Tetragonal Ta2NbVSe16 from first principles

Ta2NbVSe16 was derived from TaNbTe8 (P422; itself made from TaTe4 by substitution) by replacing Te by Se, then replacing 50% of the Nb by V in an ordered pattern.

Method
The geometry is from PBEsol (420 eV cutoff) under symmetry constraints. Single-point runs followed with r2SCAN. Values from the machine-learned potential SevenNet-l3i5 follow a separate relaxation.

Computing times, on virtual CPUs of a shared Intel Xeon (Granite Rapids) server
Method | k-points | One run
PBEsol | 5×5×5 | 2.4 min on 12 CPUs
r2SCAN | 5×5×5 | 8.1 min on 6 CPUs
SevenNet-l3i5 | n/a | under 1 s on 1 CPU
One run is the wall time to compute the 20-atom cell from scratch, at fixed geometry with those k-points, plus any analysis of its bands, orbitals and charges, which differs between methods.

The density of states is a broadened average over interpolated bands, and can be 20% or more from the value at the Fermi level itself. The spins were started parallel, and another order may lie lower.

Structure
data_Ta2NbVSe16
_symmetry_space_group_name_H-M 'I422'
_symmetry_Int_Tables_number 97
_cell_length_a 8.263
_cell_length_b 8.263
_cell_length_c 12.69
_cell_angle_alpha 90
_cell_angle_beta 90
_cell_angle_gamma 90
loop_
_atom_site_label
_atom_site_fract_x
_atom_site_fract_y
_atom_site_fract_z
V1 0 0 0
Nb1 0 0 0.5
Se1 0.099 0.2275 0.1227
Se2 0.2436 0.0953 0.3762
Ta1 0 0 0.2581

Properties
Formation energy (eV/atom): PBEsol gives −0.530, SevenNet-l3i5 gives −0.470
Spin moment per atom (μB): PBEsol gives 0.03, r2SCAN gives 0.06
Volume per atom (Å³): PBEsol gives 21.66, SevenNet-l3i5 gives 23.27
Density of states within 0.4 eV of E_F (states/eV per atom): PBEsol gives 0.26, r2SCAN gives 0.19

It has no band gap in PBEsol, and the states at the Fermi level are mainly Se p and V d.

Stability
At 0 K, SevenNet-l3i5 finds it unstable, with imaginary vibration at the zone centre (down to 47i cm⁻¹).